Relaxed structures: Sn2Ge5Si

The Si and Sn atoms of Sn2Ge5Si were arranged in different patterns on the sites that they share. All patterns used one cell of 16 atoms with 6 of these sites, and the atoms and the lattice relaxed.

Sn2Ge5Si (C2), relaxed in PBEsol (GPAW):
{"group": "C2", "cell": {"a": 8.308, "b": 11.629, "c": 5.877, "beta": 134.98}, "sites": [["Ge", "2b", 0, 0.2499, 0.5], ["Ge", "4c", 0.2217, 0.1235, 0.9759], ["Ge", "4c", 0.2461, 0.8765, 0.4678], ["Si", "2a", 0, 0.9999, 0], ["Sn", "2a", 0, 0.5001, 0], ["Sn", "2b", 0, 0.7501, 0.5]]}

Sn2Ge5Si (Fmm2), relaxed in PBEsol (GPAW):
{"group": "Fmm2", "cell": {"a": 8.274, "b": 8.294, "c": 11.761}, "sites": [["Ge", "4a", 0, 0, 0.75], ["Ge", "8c", 0, 0.2455, 0.3646], ["Ge", "8d", 0.2454, 0, 0.1351], ["Si", "4a", 0, 0, 0.2501], ["Sn", "8b", 0.25, 0.25, 0.0002]]}

Sn2Ge5Si (Ama2), relaxed in PBEsol (GPAW):
{"group": "Ama2", "cell": {"a": 8.305, "b": 8.317, "c": 11.682}, "sites": [["Ge", "4b", 0.25, 0.0128, 0.6301], ["Ge", "4b", 0.25, 0.2506, 0.7503], ["Ge", "4b", 0.25, 0.4885, 0.6174], ["Ge", "8c", 0.0119, 0.2373, 0.8767], ["Si", "4a", 0, 0, 0.9994], ["Sn", "4a", 0, 0, 0.4994], ["Sn", "4b", 0.25, 0.25, 0.2499]]}

Sn2Ge5Si (Aem2), relaxed in PBEsol (GPAW):
{"group": "Aem2", "cell": {"a": 8.316, "b": 8.279, "c": 11.686}, "sites": [["Ge", "4c", 0.0096, 0.25, 0.8876], ["Ge", "4c", 0.2369, 0.25, 0.7503], ["Ge", "4c", 0.4853, 0.25, 0.8641], ["Ge", "8d", 0.2337, 0.012, 0.6233], ["Si", "4a", 0, 0, 0.0013], ["Sn", "4b", 0.5, 0, 0.4998], ["Sn", "4c", 0.2425, 0.25, 0.2504]]}
